Trigonal Ga6PSb5 from first principles

The starting structure is that of GaSb (P6_3mc), with 1/6 of the Sb replaced by P in one ordered arrangement.

How was it computed?
The geometry is from r2SCAN (our DFT code, 500 eV cutoff) under symmetry constraints. Values from PBEsol (our DFT code) follow a separate relaxation.

Computing times, on virtual CPUs of a shared AMD EPYC server
Method | k-points | One run
r2SCAN (our DFT code) | 7×7×1 | 50 s on 1 CPU
PBEsol (our DFT code) | 7×7×1 | 29 s on 1 CPU
r2SCAN+SOC (our DFT code) | 7×7×1 | 78 s on 2 CPUs
TASK (VASP) | 7×7×1 | not given
HSE06 (VASP) | 4×4×1 | not given
sX-LDA (VASP) | 4×4×1 | not given
One run is the wall time to compute the 12-atom cell from scratch, at fixed geometry with those k-points, plus any analysis of its bands, orbitals and charges, which differs between methods.

The formation energy's elemental references include orthorhombic P. For the thermal conductivity, force constants were fitted to randomly displaced supercells, with k-meshes of their own, for the phonons' Boltzmann equation with three-phonon, four-phonon and isotope scattering. The crystal is perfect, ordered and at its 0 K volume, and conduction and scattering by electrons are left out. With r2SCAN or PBEsol, half of about 90 measured crystals came within a fifth and nine in ten within a factor of 2, not counting the softest and most anharmonic, for which no value is given. Where a gap was too narrow for Born charges, long-range dipole forces are left out, which in tests changed a value by up to about 10%. A random alloy can conduct several times less than an ordered one, and tens of times less if its masses differ widely. A learned potential lacks long-range dipole forces, and is typically 10 to 25% from DFT.

Where are the atoms?
The crystal is trigonal (P3m1). Its primitive cell in extended XYZ format, in Å:
12
Lattice="4.2469 0 0 -2.1235 3.6779 0 0 0 21.0213" pbc="T T T"
P 0 2.452 2.615
Ga 2.123 1.226 3.283
Ga 0 2.452 0.234
Ga 2.123 1.226 10.474
Ga 0 2.452 6.883
Ga 2.123 1.226 17.657
Ga 0 2.452 14.067
Sb 2.123 1.226 5.956
Sb 2.123 1.226 13.132
Sb 0 2.452 9.542
Sb 2.123 1.226 20.305
Sb 0 2.452 16.721

What is known of its stability?
At 0 K, r2SCAN finds no imaginary vibration at the zone centre.

What does the calculation predict?
Property | r2SCAN | PBEsol
Formation energy (eV/atom) | −0.221 | −0.114
Volume per atom (Å³) | 27.36 | 27.05
Mean lattice thermal conductivity at 300 K (W/(m K)) | 17.2 | 13.9
Bulk modulus (GPa) | n/a | 55

It has no band gap in r2SCAN.